Relaxed structures: MoVS2Se2

One point defect at a time was put into MoVS2Se2: V vacancy; Se vacancy; H interstitial. The perfect cell has 24 atoms. Its lattice was held, and the atoms relaxed.

A neutral Se vacancy in MoVS2Se2 (P-6m2), 24-atom cell, spin-polarized, relaxed in PBE+D3(BJ) (GPAW):
{"group": "P3m1", "cell": {"a": 6.434, "c": 12.012}, "sites": [["Mo", "1c", "2/3", "1/3", 0.9999], ["Mo", "3d", 0.1615, 0.3229, 0.0005], ["S", "1c", "2/3", "1/3", 0.3776], ["S", "1c", "2/3", "1/3", 0.6215], ["S", "3d", 0.1666, 0.3333, 0.6213], ["S", "3d", 0.1668, 0.3336, 0.3777], ["Se", "1a", 0, 0, 0.8571], ["Se", "3d", 0.0064, 0.5032, 0.861], ["Se", "3d", 0.5004, 0.0008, 0.1407], ["V", "1a", 0, 0, 0.4992], ["V", "3d", 0.0003, 0.5001, 0.5]]}

A neutral H interstitial in MoVS2Se2 (P-6m2), 24-atom cell, spin-polarized, relaxed in PBE+D3(BJ) (GPAW):
{"group": "P3m1", "cell": {"a": 6.434, "c": 12.012}, "sites": [["H", "1b", "1/3", "2/3", 0.7185], ["Mo", "1b", "1/3", "2/3", 0.0025], ["Mo", "3d", 0.3341, 0.1671, 0.0026], ["S", "1b", "1/3", "2/3", 0.3829], ["S", "1b", "1/3", "2/3", 0.6041], ["S", "3d", 0.3347, 0.1673, 0.6212], ["S", "3d", 0.3352, 0.1676, 0.3745], ["Se", "1c", "2/3", "1/3", 0.1435], ["Se", "1c", "2/3", "1/3", 0.8613], ["Se", "3d", 0.1658, 0.3317, 0.862], ["Se", "3d", 0.1669, 0.3338, 0.1433], ["V", "1c", "2/3", "1/3", 0.4974], ["V", "3d", 0.1565, 0.313, 0.4969]]}
